Relaxed structures from a DFT study of interstitial Zn in CaF2 (Fm-3m)

They can include metastable forms and reference structures, such as a clean host or a free molecule. Learned potentials proposed many of the starting structures, and made any amorphous part.

A periodic cell (Ca39F78Zn), relaxed in r2SCAN:
118
Lattice="-8.1575 5.4383 8.1575 -8.1575 -8.1575 5.4383 8.1575 5.4383 8.1575" pbc="T T T"
F -1.352 -1.372 1.353
Ca -2.695 -0.026 2.696
F -3.994 1.278 3.994
F -4.078 -4.077 4.077
F -4.077 -1.39 4.079
F -1.353 -1.364 4.078
F -1.323 1.355 4.08
F 1.368 1.362 4.08
Ca -5.439 -5.426 5.443
Ca -2.718 -2.727 5.437
Ca -5.439 -0.091 5.442
Ca 0.014 -0.004 5.436
Zn -5.44 2.729 5.436
Ca -2.622 2.719 5.439
Ca 2.72 2.72 5.438
F -6.796 -6.794 6.803
F -6.795 -4.084 6.797
F -4.082 -4.083 6.8
F -6.801 -1.394 6.804
F -4.077 -1.392 6.801
F -1.367 -1.351 6.786
F -1.32 1.358 6.8
F 1.368 1.362 6.797
F -1.324 4.082 6.801
F 1.369 4.077 6.794
F 4.072 4.077 6.797
F -6.88 1.279 6.883
F -3.995 1.279 6.883
F -6.88 4.163 6.877
F -3.995 4.165 6.875
Ca 2.72 5.43 8.146
Ca -8.145 -5.435 8.154
Ca -5.439 -2.728 8.165
Ca -8.181 -0.023 8.184
Ca -2.695 -0.023 8.184
Ca 0.013 2.717 8.161
Ca -5.438 2.721 8.253
F -9.48 -4.077 9.512
F -6.792 -4.081 9.521
F -4.085 -4.08 9.518
F -9.525 -1.367 9.532
F -6.794 -1.363 9.52
F -4.083 -1.362 9.52
F -1.352 -1.366 9.528
F -9.519 1.36 9.521
F -4.075 1.357 9.549
F -1.356 1.361 9.523
F 1.363 1.368 9.514
F -1.366 4.067 9.507
F 1.361 4.076 9.515
F 4.078 4.077 9.513
F -6.801 1.357 9.553
F -6.798 4.084 9.55
F -4.079 4.083 9.553
Ca -8.146 -2.716 10.88
Ca -2.731 -2.714 10.879
Ca -10.875 0.011 10.878
Ca -5.439 -0.005 10.888
Ca -0.002 0.011 10.877
Ca -8.159 2.719 10.886
Ca -2.717 2.718 10.886
Ca 2.72 2.711 10.872
Ca -5.438 5.447 10.886
Ca -0.024 5.413 10.853
F -9.512 -1.353 12.234
F -6.797 -1.36 12.231
F -4.079 -1.359 12.228
F -1.364 -1.353 12.236
F -12.235 -1.325 12.239
F -9.519 1.361 12.237
F -6.799 1.361 12.236
F -4.079 1.359 12.237
F -1.358 1.362 12.235
F 1.357 1.362 12.237
F -6.796 4.08 12.243
F -4.079 4.08 12.241
F -1.365 4.074 12.237
F 1.36 4.05 12.232
F 1.272 6.717 12.154
F -4.087 6.8 12.239
F -1.397 6.795 12.233
Ca -10.854 -2.692 13.617
Ca -0.022 -2.692 13.618
Ca -8.161 0.002 13.586
Ca -2.716 0.002 13.586
Ca -5.438 2.725 13.585
Ca -0.001 2.712 13.594
Ca -2.73 5.436 13.592
Ca -0.099 8.158 13.594
F -6.799 -1.363 14.916
F -4.078 -1.364 14.92
F -9.522 1.36 14.948
F -6.803 1.363 14.923
F -4.073 1.364 14.92
F -1.35 4.088 14.941
F -12.239 -1.355 14.956
F -9.512 -1.347 14.965
F -1.365 -1.346 14.962
F -1.356 1.36 14.951
F -6.794 4.082 14.95
F -4.082 4.083 14.953
F -4.083 6.801 14.951
F -1.397 6.798 14.96
F -1.394 9.523 14.954
Ca -5.439 -0.002 16.217
Ca -10.89 0.004 16.311
Ca -8.181 2.744 16.288
Ca -2.695 2.743 16.288
Ca -5.437 5.451 16.306
Ca -2.73 8.156 16.318
F -6.879 1.446 17.589
F -3.999 1.446 17.589
F -9.555 1.362 17.671
F -6.801 4.117 17.669
F -4.075 4.118 17.666
F -4.081 6.807 17.675
Ca -5.438 2.824 19.028
F -6.8 4.114 20.394

A periodic cell (Ca39F78Zn, charge -2), relaxed in r2SCAN:
118
Lattice="-8.1575 5.4383 8.1575 -8.1575 -8.1575 5.4383 8.1575 5.4383 8.1575" pbc="T T T"
F -1.367 -1.354 1.349
Ca -2.717 0.015 2.715
F -1.355 -1.357 4.046
F -4.066 -4.044 4.093
F -4.058 -1.348 4.091
F -4.078 1.306 4.072
F -1.353 1.35 4.062
F 1.373 1.364 4.053
Ca -5.467 -5.449 5.367
Ca -2.71 -2.719 5.437
Ca -5.43 0.009 5.431
Ca -2.712 2.703 5.429
Ca 2.726 2.755 5.405
Ca -0.018 -0.004 5.459
F 1.325 1.492 6.708
F -6.792 -6.802 6.787
F -6.777 -4.084 6.793
F -4.08 -4.088 6.781
F -6.802 -1.368 6.776
F -4.123 -1.356 6.789
F -1.515 -1.341 6.77
F -4.07 1.349 6.792
F -6.79 1.351 6.767
F -1.379 1.395 6.779
F -6.8 4.047 6.787
F -4.06 4.075 6.776
F -1.364 4.116 6.776
F 1.37 4.128 6.781
F 4.071 4.123 6.802
Ca -8.12 -5.468 8.143
Ca -5.42 -2.719 8.121
Ca -8.131 0.013 8.125
Ca -5.428 2.732 8.114
Ca -0.05 2.782 8.121
Ca -2.661 -0.012 8.179
F 0.458 -0.376 8.424
F -6.795 4.074 9.438
F -9.423 -4.13 9.533
F -6.777 -4.066 9.494
F -4.088 -4.07 9.497
F -6.72 -1.362 9.484
F -4.062 -1.366 9.498
F -9.31 -1.345 9.467
F -9.497 1.365 9.494
F -6.784 1.366 9.464
F -4.079 1.367 9.482
F -1.399 1.408 9.504
F -4.073 4.079 9.481
F -1.368 4.112 9.506
F 4.084 4.124 9.512
F 1.36 4.219 9.505
F -1.403 -1.432 9.609
F 1.281 1.763 9.585
F -11.704 -1.77 9.872
Ca 0.131 0.032 10.735
Ca -5.419 -0.012 10.817
Ca -8.164 2.727 10.836
Ca -5.418 5.453 10.834
Ca -8.131 -2.699 10.864
Ca -2.719 -2.726 10.88
Ca -10.909 0.002 10.88
Ca -2.697 2.725 10.854
Ca 2.744 2.774 10.924
Ca -0.007 5.463 10.876
F -6.766 4.1 12.02
F -6.827 1.316 12.114
F -9.505 -1.353 12.209
F -1.376 -1.374 12.245
F -6.786 -1.345 12.209
F -4.083 -1.344 12.215
F -4.05 1.326 12.152
F -9.524 1.37 12.214
F -1.328 1.351 12.188
F -4.054 4.074 12.17
F -1.362 4.078 12.229
F 1.363 4.104 12.235
F -4.081 6.806 12.24
F -1.383 6.778 12.235
F 1.356 6.784 12.229
F 1.36 1.405 12.268
F -12.218 -1.342 12.368
Ca -5.465 2.658 13.391
Ca -10.882 -2.703 13.578
Ca -5.44 -2.675 13.6
Ca -8.171 -0.005 13.563
Ca -2.683 -0.011 13.554
Ca 0.003 2.716 13.562
Ca -0.029 8.139 13.585
Ca -2.804 5.402 13.659
F -7.193 3.648 14.401
F -6.775 1.198 14.841
F -9.526 -1.352 14.939
F -6.814 -1.357 14.945
F -4.067 -1.345 14.948
F -4.008 1.314 14.879
F -1.285 1.312 14.92
F -9.519 1.352 14.933
F -1.322 4.066 14.917
F -1.362 9.505 14.947
F -1.347 -1.372 14.954
F -12.231 -1.347 14.978
F -1.375 6.782 14.957
F -4.085 6.927 14.953
Zn -5.193 3.309 16.04
Ca -10.871 0.003 16.308
Ca -5.462 0.059 16.311
Ca -2.539 2.649 16.321
Ca -8.13 2.774 16.257
Ca -2.701 8.187 16.305
Ca -0.005 10.86 16.292
Ca -5.579 5.846 16.442
F -4.003 1.183 17.647
F -9.569 1.332 17.669
F -6.918 1.294 17.746
F -4.002 6.925 17.7
F -5.733 5.056 18.559
Ca -5.395 2.774 18.979
F -6.894 4.005 20.436

A periodic cell (Ca39F78Zn, charge -1, atomic moments summing to 0.4 μB), relaxed in r2SCAN:
118
Lattice="-8.1575 5.4383 8.1575 -8.1575 -8.1575 5.4383 8.1575 5.4383 8.1575" pbc="T T T"
F -1.467 -1.421 1.507
Ca -2.728 -0.013 2.745
F -4.085 -4.087 4.089
F -4.073 -1.383 4.072
F -4.082 1.351 4.084
F -1.365 1.351 4.101
F 1.356 1.392 4.099
F -1.335 -1.321 4.173
Ca -2.713 -2.733 5.428
Ca -5.426 -0.019 5.427
Ca 2.711 2.72 5.446
Ca -5.451 -5.439 5.451
Ca 0.002 0.041 5.504
Ca -2.721 2.711 5.453
F -6.743 1.273 6.687
F -6.795 -6.701 6.801
F -6.806 -4.061 6.8
F -4.08 -4.071 6.803
F -6.807 -1.43 6.76
F -4.072 -1.374 6.779
F -1.349 -1.382 6.82
F -4.057 1.356 6.794
F -1.357 1.37 6.821
F 1.363 1.373 6.829
F -6.704 4.118 6.784
F -4.028 4.087 6.807
F -1.347 4.08 6.806
F 1.348 4.07 6.808
F 4.031 4.085 6.789
Ca -8.253 -0.283 8.1
Ca -2.698 -0.038 8.138
Ca 8.121 5.411 8.136
Ca -8.155 -5.458 8.16
Ca -5.435 -2.72 8.158
Ca -0.01 2.721 8.189
Ca -5.306 2.761 8.284
Zn -7.987 2.321 8.492
F -9.826 1.055 9.287
F -3.948 1.272 9.439
F -9.52 -4.133 9.522
F -6.801 -4.071 9.522
F -4.091 -4.081 9.512
F -9.546 -1.52 9.535
F -6.8 -1.364 9.512
F -4.109 -1.355 9.506
F -1.363 -1.372 9.52
F -1.345 1.35 9.527
F 1.329 1.353 9.526
F -1.356 4.069 9.52
F 1.346 4.081 9.52
F 4.035 4.09 9.505
F -3.989 4.178 9.506
F -6.881 4.384 9.615
F -5.651 2.507 10.667
Ca -8.148 -2.737 10.895
Ca -2.771 -2.688 10.858
Ca -10.912 -0.022 10.883
Ca -0.013 -0.009 10.879
Ca -5.473 0.154 10.875
Ca -2.795 2.696 10.882
Ca 2.702 2.718 10.873
Ca -5.41 5.436 10.908
Ca -0.016 5.423 10.886
Ca -7.957 2.847 11.127
F -6.814 -1.36 12.227
F -1.384 -1.351 12.232
F -9.525 -1.349 12.237
F -4.111 -1.346 12.228
F -1.362 1.341 12.231
F 1.358 1.347 12.231
F -9.523 1.386 12.178
F -1.36 4.055 12.219
F 1.356 4.064 12.23
F -1.367 6.796 12.206
F 1.348 6.78 12.207
F -12.253 -1.365 12.251
F -4.017 1.314 12.324
F -4.04 4.095 12.271
F -4.078 6.816 12.251
F -6.856 1.298 12.436
F -6.742 4.211 12.429
Ca -10.854 -2.698 13.592
Ca -5.453 -2.704 13.584
Ca -8.185 -0.029 13.625
Ca -2.721 -0.042 13.612
Ca -5.413 2.704 13.588
Ca -0.016 2.669 13.557
Ca -2.735 5.414 13.575
Ca 0 8.153 13.628
F -1.369 6.674 14.839
F -6.813 -1.374 14.95
F -9.527 1.351 14.938
F -1.431 3.945 14.9
F -1.466 9.58 14.879
F -9.526 -1.369 14.965
F -4.092 -1.373 14.972
F -1.367 -1.408 14.965
F -12.227 -1.329 14.962
F -6.804 1.347 15.021
F -4.093 1.326 14.982
F -1.367 1.302 14.961
F -6.803 4.069 15.019
F -4.097 4.059 14.977
F -4.09 6.784 14.951
Ca -10.879 0.003 16.323
Ca -5.463 -0.02 16.329
Ca -8.151 2.7 16.334
Ca -2.759 2.652 16.322
Ca -5.445 5.43 16.331
Ca -2.762 8.156 16.304
F -6.803 1.35 17.7
F -4.096 1.334 17.695
F -9.53 1.359 17.66
F -6.803 4.07 17.701
F -4.087 4.059 17.675
F -4.183 6.807 17.698
Ca -5.436 2.718 19.048
F -6.817 4.083 20.398

A periodic cell (Ca39F78Zn, charge +1, atomic moments summing to 0.8 μB), relaxed in r2SCAN:
118
Lattice="-8.1575 5.4383 8.1575 -8.1575 -8.1575 5.4383 8.1575 5.4383 8.1575" pbc="T T T"
F -1.358 -1.36 1.358
Ca -2.708 -0.014 2.709
F -4.08 -4.079 4.077
F -4.074 -1.375 4.078
F -1.362 -1.358 4.081
F -4.075 1.358 4.076
F -1.344 1.351 4.072
F 1.359 1.363 4.077
Ca -2.707 -2.732 5.439
Ca -5.439 -0.154 5.443
Ca 0.018 -0.014 5.435
Zn -5.44 2.731 5.436
Ca -2.56 2.716 5.439
Ca 2.72 2.719 5.438
Ca -5.439 -5.422 5.451
F -6.798 -6.797 6.793
F -6.796 -4.072 6.797
F -4.082 -4.071 6.799
F -6.808 -1.373 6.809
F -4.07 -1.373 6.807
F -1.361 -1.358 6.798
F -1.342 1.35 6.804
F -6.8 1.358 6.803
F -4.077 1.358 6.804
F 1.358 1.359 6.795
F -6.798 4.081 6.795
F -4.076 4.082 6.794
F -1.345 4.085 6.808
F 1.359 4.075 6.797
F 4.081 4.075 6.8
Ca -8.14 -5.436 8.145
Ca 2.719 5.417 8.145
Ca -5.439 -2.73 8.179
Ca -8.168 -0.011 8.174
Ca -2.708 -0.011 8.172
Ca 0.017 2.716 8.17
Ca -5.439 2.718 8.316
F -9.501 -4.071 9.51
F -6.802 -4.079 9.522
F -4.076 -4.078 9.52
F -9.521 -1.363 9.52
F -6.797 -1.354 9.518
F -4.081 -1.354 9.519
F -1.358 -1.362 9.517
F -9.513 1.363 9.514
F -6.806 1.355 9.537
F -4.071 1.355 9.534
F -1.362 1.362 9.516
F 1.363 1.353 9.516
F -6.806 4.088 9.528
F -4.072 4.087 9.531
F -1.361 4.077 9.513
F 1.359 4.077 9.523
F 4.079 4.078 9.522
Ca -8.141 -2.707 10.88
Ca -2.736 -2.706 10.879
Ca -10.863 0.015 10.876
Ca -5.439 -0.014 10.894
Ca -0.014 0.015 10.876
Ca -8.171 2.72 10.892
Ca -2.706 2.719 10.891
Ca 2.719 2.705 10.864
Ca -0.012 5.424 10.865
Ca -5.438 5.458 10.888
F -9.52 -1.361 12.232
F -6.799 -1.36 12.245
F -4.079 -1.36 12.242
F -1.357 -1.362 12.234
F -12.231 -1.343 12.24
F -9.519 1.36 12.237
F -6.798 1.36 12.237
F -4.08 1.358 12.238
F -1.358 1.361 12.236
F 1.358 1.36 12.238
F -6.797 4.078 12.23
F -4.079 4.078 12.229
F -1.358 4.08 12.24
F 1.354 4.064 12.231
F -4.078 6.801 12.236
F -1.376 6.789 12.226
F 1.352 6.796 12.235
Ca -10.866 -2.705 13.606
Ca -0.01 -2.705 13.606
Ca -8.173 -0.001 13.582
Ca -2.705 -0.001 13.582
Ca -5.438 2.732 13.58
Ca -0.013 2.706 13.597
Ca -2.736 5.425 13.593
Ca -0.16 8.155 13.594
F -12.237 -1.358 14.947
F -6.806 -1.369 14.939
F -4.072 -1.37 14.942
F -6.807 1.363 14.941
F -4.07 1.364 14.939
F -9.517 -1.359 14.959
F -1.36 -1.359 14.957
F -9.516 1.357 14.956
F -1.363 1.356 14.959
F -6.797 4.072 14.953
F -4.08 4.072 14.955
F -1.355 4.081 14.954
F -4.075 6.797 14.951
F -1.377 6.789 14.964
F -1.372 9.524 14.962
Ca -5.438 -0.003 16.156
Ca -10.895 0.003 16.301
Ca -8.17 2.73 16.3
Ca -2.708 2.73 16.3
Ca -5.438 5.451 16.293
Ca -2.735 8.155 16.328
F -9.533 1.367 17.668
F -6.797 1.361 17.671
F -4.079 1.363 17.674
F -6.809 4.094 17.664
F -4.069 4.096 17.662
F -4.081 6.793 17.676
Ca -5.438 2.884 19.029
F -6.804 4.096 20.395

A periodic cell (Ca39F78Zn, charge +2), relaxed in r2SCAN:
118
Lattice="-8.1575 5.4383 8.1575 -8.1575 -8.1575 5.4383 8.1575 5.4383 8.1575" pbc="T T T"
F -1.368 -1.342 1.362
Ca -2.721 -0.011 2.753
F -4.097 -4.07 4.071
F -4.08 -1.358 4.086
F -1.342 -1.355 4.084
F -4.082 1.367 4.089
F -1.368 1.37 4.09
F 1.348 1.367 4.067
Ca -5.429 -5.448 5.425
Ca -2.725 -2.717 5.438
Ca -5.422 0.019 5.446
Ca -0.022 0.022 5.443
Ca 2.698 2.73 5.432
Ca -2.722 2.701 5.468
F -6.813 -6.786 6.789
F -6.808 -4.085 6.8
F -4.093 -4.075 6.789
F -4.097 -1.363 6.799
F -1.363 -1.364 6.798
F -6.831 -1.337 6.819
F -6.797 1.367 6.797
F -4.079 1.358 6.82
F -1.364 1.356 6.821
F 1.363 1.356 6.788
F -6.804 4.08 6.799
F -4.083 4.081 6.804
F -1.362 4.08 6.793
F 1.357 4.077 6.792
F 4.071 4.073 6.796
Ca -2.724 -0.033 8.148
Ca -5.455 2.723 8.146
Ca 0.016 2.716 8.138
Ca -8.156 -5.444 8.173
Ca -5.429 -2.723 8.173
Ca -8.127 0.041 8.189
Ca -8.151 5.425 8.152
Ca 2.694 5.419 8.159
F -9.512 -4.084 9.521
F -6.808 -4.072 9.513
F -4.082 -4.107 9.508
F -6.797 -1.353 9.52
F -4.083 -1.371 9.525
F -1.365 -1.371 9.518
F -9.504 -1.333 9.487
F -4.087 1.347 9.523
F -1.342 1.335 9.543
F -9.515 1.374 9.512
F -6.791 1.368 9.529
F 1.365 1.354 9.507
F -6.804 4.083 9.51
F -4.1 4.099 9.546
F -1.354 4.086 9.493
F 1.35 4.07 9.517
F 4.081 4.101 9.517
Ca -2.713 2.724 10.672
Ca 0.026 -0.035 10.842
Ca -5.48 5.476 10.832
Ca -8.142 -2.716 10.89
Ca -2.727 -2.749 10.855
Ca -10.881 0.036 10.887
Ca -5.449 -0.018 10.87
Ca -8.179 2.73 10.861
Ca 2.737 2.727 10.852
Ca 0.006 5.447 10.856
F -12.24 -1.353 12.22
F -9.523 -1.354 12.208
F -6.799 -1.358 12.243
F -4.093 -1.378 12.226
F -1.351 -1.343 12.218
F 1.329 1.346 12.207
F -9.52 1.369 12.237
F -6.808 1.351 12.222
F -6.767 4.104 12.218
F 1.378 4.096 12.22
F -4.105 6.76 12.207
F -1.353 6.809 12.214
F 1.347 6.792 12.243
F -4.017 1.407 12.323
F -1.4 4.029 12.277
F -1.5 1.502 12.372
F -3.917 3.913 12.392
Ca -10.88 -2.698 13.566
Ca -2.731 -0.217 13.598
Ca -8.182 -0.021 13.589
Ca -5.655 2.716 13.601
Zn -2.731 2.697 13.613
Ca 0.204 2.732 13.582
Ca -2.715 5.639 13.585
Ca 0.01 8.174 13.595
F -3.971 1.482 14.842
F -1.506 3.939 14.801
F -12.246 -1.358 14.937
F -9.528 -1.369 14.945
F -9.512 1.358 14.945
F -1.456 1.432 14.885
F -4.023 4.004 14.901
F -6.805 -1.363 14.957
F -1.353 -1.359 14.97
F -4.105 -1.342 14.982
F -6.79 1.335 14.974
F -6.811 4.089 14.965
F -4.085 6.8 14.953
F -1.344 6.776 14.97
F -1.364 9.517 14.951
Ca -10.882 0.012 16.276
Ca -5.472 -0.027 16.348
Ca -8.183 2.711 16.329
Ca -5.449 5.454 16.319
Ca -2.722 8.182 16.328
Ca -2.733 2.721 16.531
F -9.528 1.345 17.669
F -4.103 1.344 17.672
F -6.803 1.362 17.675
F -6.797 4.072 17.665
F -4.095 4.098 17.68
F -4.076 6.807 17.662
Ca -5.46 2.719 19.051
F -6.804 4.079 20.391

A periodic cell (Ca39F78Zn, charge +2), relaxed in r2SCAN:
118
Lattice="-8.1575 5.4383 8.1575 -8.1575 -8.1575 5.4383 8.1575 5.4383 8.1575" pbc="T T T"
F -1.35 -1.333 1.363
Ca -2.718 0.028 2.735
F -4.098 -4.047 4.037
F -4.087 -1.342 4.08
F -1.366 -1.348 4.064
F -4.075 1.374 4.08
F -1.362 1.388 4.081
F 1.367 1.35 4.074
Ca -5.455 -5.432 5.444
Ca -2.723 -2.682 5.448
Ca -5.428 0.012 5.427
Ca -0.022 0.005 5.411
Ca 2.714 2.72 5.417
Ca -2.72 2.706 5.471
F -6.796 -6.795 6.791
F -6.802 -4.074 6.8
F -4.081 -4.071 6.769
F -6.807 -1.363 6.793
F -4.089 -1.351 6.798
F -1.353 -1.352 6.792
F -6.835 1.39 6.776
F -4.101 1.363 6.803
F -1.361 1.358 6.802
F 1.344 1.37 6.784
F -6.788 4.088 6.784
F -4.069 4.095 6.799
F -1.354 4.079 6.809
F 1.374 4.065 6.804
F 4.077 4.064 6.785
Ca -8.136 -5.455 8.157
Ca -5.427 -2.737 8.151
Ca -7.958 0.013 8.169
Ca -2.722 -0.002 8.155
Ca -5.418 2.743 8.157
Ca -0.018 2.731 8.165
Ca -2.718 5.425 8.177
F -9.68 -1.188 9.354
F -6.791 -4.088 9.524
F -4.075 -4.09 9.503
F -9.493 -4.043 9.54
F -6.833 -1.384 9.537
F -4.099 -1.367 9.509
F -1.363 -1.362 9.505
F -9.539 1.338 9.486
F -1.339 1.35 9.517
F -6.772 1.369 9.527
F -4.074 1.352 9.511
F 1.396 1.376 9.537
F 4.065 4.044 9.537
F -6.801 4.077 9.501
F -4.074 4.075 9.53
F -1.362 4.076 9.525
F 1.356 4.08 9.52
Ca -2.721 -2.716 10.839
Ca -8.116 -2.76 10.918
Ca -5.418 -0.013 10.89
Ca -0.02 -0.009 10.894
Ca -8.148 2.736 10.881
Ca -2.717 2.682 10.857
Ca 2.68 2.762 10.916
Ca -5.457 5.434 10.851
Ca 0.012 5.441 10.858
Ca -10.862 0.015 11.073
F -12.238 -1.357 12.23
F -9.492 -1.376 12.203
F -6.792 -1.367 12.243
F -4.07 -1.386 12.229
F -1.361 -1.394 12.227
F -6.806 1.348 12.221
F -4.079 1.341 12.236
F -1.365 1.345 12.241
F 1.348 1.367 12.24
F -4.098 4.048 12.242
F -6.802 4.075 12.227
F -1.351 4.059 12.223
F 1.348 4.09 12.247
F -4.087 6.803 12.213
F 1.359 6.8 12.229
F -9.509 1.379 12.255
F -1.341 6.817 12.255
Ca -2.724 5.43 13.369
Ca 0.04 8.199 13.547
Ca -16.295 -2.704 13.587
Ca -5.445 -2.715 13.597
Ca -8.142 -0.002 13.608
Ca -2.716 -0.036 13.573
Ca -5.468 2.682 13.558
Ca 0.002 2.702 13.588
F -12.238 -1.357 14.941
F -1.351 1.339 14.947
F -9.523 1.363 14.938
F -4.096 1.361 14.93
F -6.787 4.057 14.922
F -1.334 9.475 14.924
F -9.517 -1.36 14.953
F -6.795 -1.364 14.951
F -4.079 -1.372 14.953
F -1.352 -1.358 14.951
F -6.799 1.353 14.951
F -1.445 4.121 15.002
F -4.029 6.704 14.996
F -3.971 4.182 15.062
F -1.522 6.628 15.118
Ca -10.88 0.02 16.278
Ca -5.451 -0.02 16.307
Ca -2.723 2.495 16.309
Ca -8.18 2.704 16.298
Ca -5.662 5.43 16.303
Zn -2.75 5.404 16.28
Ca -2.703 8.352 16.322
F -3.91 6.632 17.507
F -4.03 4.127 17.584
F -4.088 1.348 17.688
F -9.516 1.355 17.657
F -6.786 1.37 17.657
F -6.815 4.066 17.679
Ca -5.443 2.715 19.041
F -6.788 4.088 20.384

A periodic cell (Ca20F40Zn, charge +2), relaxed in r2SCAN:
61
Lattice="-2.7192 5.4383 8.1575 8.1575 5.4383 2.7192 -8.1575 5.4383 -2.7192" pbc="T T T"
F -4.118 4.113 -1.356
F -6.825 6.844 -1.37
Ca -2.783 2.765 -0.001
Ca -5.471 5.484 -0.025
Ca -2.751 8.201 -0.044
Ca -0.037 10.922 0.189
F -1.377 4.104 1.327
F 1.337 4.097 1.331
F -6.824 6.823 1.33
F -4.093 6.83 1.319
F 1.355 6.827 1.326
F -4.107 9.536 1.314
F -1.402 9.54 1.332
F 1.343 9.534 1.304
F -4.128 4.099 1.383
F -1.359 6.845 1.359
Ca -2.726 5.463 2.506
Ca -0.021 2.755 2.705
Ca 2.693 5.452 2.675
Ca -5.462 8.175 2.672
Ca -0.002 8.197 2.658
Ca -2.786 10.9 2.655
F -9.656 9.638 3.93
F 1.357 4.098 4.045
F 1.278 6.828 4.027
F 4.01 6.825 4.039
F 6.734 6.855 4.028
F -1.383 9.485 4.011
F 1.333 9.532 4.011
F -4.142 9.606 4.041
F -1.389 12.202 4.017
F -4.145 12.315 4.032
F -1.402 4.103 4.115
F -4.094 6.832 4.08
F -6.834 9.517 4.079
F -1.574 6.622 4.232
Ca 0.162 5.434 5.414
Ca 2.653 8.167 5.372
Ca -2.779 8.377 5.395
Ca -5.502 10.915 5.445
Ca -0.002 10.878 5.371
Ca -2.728 13.402 5.402
Zn -2.733 5.443 5.484
F -3.981 6.69 6.639
F -1.462 6.729 6.743
F 1.375 9.523 6.735
F 1.31 12.269 6.744
F 1.319 6.825 6.77
F -4.129 9.528 6.8
F -1.362 9.537 6.763
F -4.106 12.247 6.797
F -6.831 12.278 6.775
F -1.36 12.255 6.771
F 4.245 9.748 6.947
Ca -0.03 8.179 8.134
Ca 2.498 10.925 8.107
Ca -0.023 13.617 8.141
Ca -2.711 10.893 8.152
F 4.143 9.615 9.448
F 1.339 9.546 9.474
F 1.357 12.288 9.494

A periodic cell (Ca39F78Zn, charge +2), relaxed in r2SCAN:
118
Lattice="-8.1575 5.4383 8.1575 -8.1575 -8.1575 5.4383 8.1575 5.4383 8.1575" pbc="T T T"
Ca -0.016 -0.006 0.021
F -1.362 -1.392 1.356
Ca -2.718 -0.033 2.701
F -4.103 -4.095 4.093
F -4.082 -1.352 4.081
F -1.357 -1.372 4.077
F -1.354 1.328 4.075
F -4.095 1.392 4.058
F 1.353 1.356 4.088
Ca -5.45 -0.01 5.434
Ca 0.019 -0.023 5.444
Ca -2.705 2.504 5.44
Ca 2.739 2.693 5.435
Ca -5.476 -5.401 5.473
Ca -2.723 -2.696 5.452
F -1.479 4.196 6.684
F -6.806 -6.794 6.808
F -6.813 -4.07 6.81
F -4.086 -4.066 6.796
F -6.797 -1.353 6.793
F -4.076 -1.341 6.798
F -1.367 -1.341 6.802
F 1.363 1.35 6.805
F -6.783 1.375 6.787
F -4.088 1.363 6.813
F -1.338 1.375 6.825
F 1.342 4.048 6.815
F -6.796 4.073 6.804
F 4.065 4.073 6.793
F -3.996 4.155 6.757
Ca -5.422 -2.709 8.143
Ca -8.116 0.042 8.112
Ca -8.153 -5.459 8.157
Ca -2.725 -0.011 8.193
Ca -5.445 2.716 8.176
Ca 0.028 2.684 8.195
Ca 2.732 5.424 8.171
Ca -2.721 5.436 8.392
F -6.779 -4.092 9.505
F -4.076 -4.073 9.519
F -4.107 -1.356 9.525
F -1.369 -1.36 9.522
F -6.84 -1.336 9.495
F -9.499 1.316 9.486
F 1.366 1.349 9.527
F -6.794 1.365 9.51
F -4.079 1.369 9.53
F -1.365 1.362 9.534
F -6.795 4.082 9.515
F -4.094 4.069 9.541
F -1.345 4.057 9.515
F 1.354 4.076 9.524
F 4.082 4.066 9.512
F -9.549 -4.053 9.59
F -12.066 -3.908 9.696
F -9.695 -1.538 9.689
Zn -10.871 -2.731 10.927
Ca -7.945 -2.735 10.872
Ca -2.721 -2.719 10.879
Ca -5.428 0.018 10.884
Ca -0.025 0.016 10.889
Ca -10.897 0.204 10.863
Ca -8.143 2.726 10.874
Ca -2.726 2.696 10.914
Ca 2.701 2.736 10.879
Ca -5.462 5.439 10.897
Ca 0.01 5.434 10.897
F -12.111 -1.488 12.1
F -9.594 -1.446 12.187
F -6.802 -1.355 12.245
F -4.087 -1.367 12.237
F -1.352 -1.366 12.245
F -9.519 1.353 12.236
F -6.809 1.353 12.229
F 1.351 1.367 12.242
F -6.801 4.071 12.239
F -4.084 4.076 12.242
F -1.363 4.077 12.249
F 1.358 4.081 12.239
F -4.077 6.798 12.216
F -1.362 6.801 12.225
F 1.356 6.793 12.234
F -4.084 1.349 12.271
F -1.369 1.355 12.259
Ca -8.158 0.012 13.601
Ca -2.723 -0.036 13.593
Ca -5.459 2.711 13.586
Ca 0.008 2.721 13.589
Ca -2.72 5.453 13.574
Ca -0.014 8.148 13.585
F -6.812 -1.372 14.943
F -12.259 -1.333 14.933
F -6.812 1.345 14.948
F -9.527 1.366 14.94
F -4.087 4.078 14.944
F -4.071 6.783 14.948
F -1.353 6.798 14.943
F -1.352 9.519 14.947
F -4.087 -1.377 14.96
F -1.365 -1.372 14.967
F -9.51 -1.344 14.969
F -4.104 1.33 15.002
F -1.36 1.345 14.963
F -6.793 4.065 14.957
F -1.34 4.098 14.995
Ca -2.726 2.72 16.127
Ca -10.877 0.034 16.33
Ca -5.482 -0.048 16.273
Ca -8.181 2.723 16.291
Ca -5.45 5.443 16.3
Ca -2.72 8.169 16.279
F -6.757 1.342 17.644
F -9.497 1.366 17.672
F -4.056 4.049 17.722
F -6.828 4.09 17.664
F -4.093 6.816 17.656
Ca -5.649 2.736 19.026
F -6.777 4.102 20.417
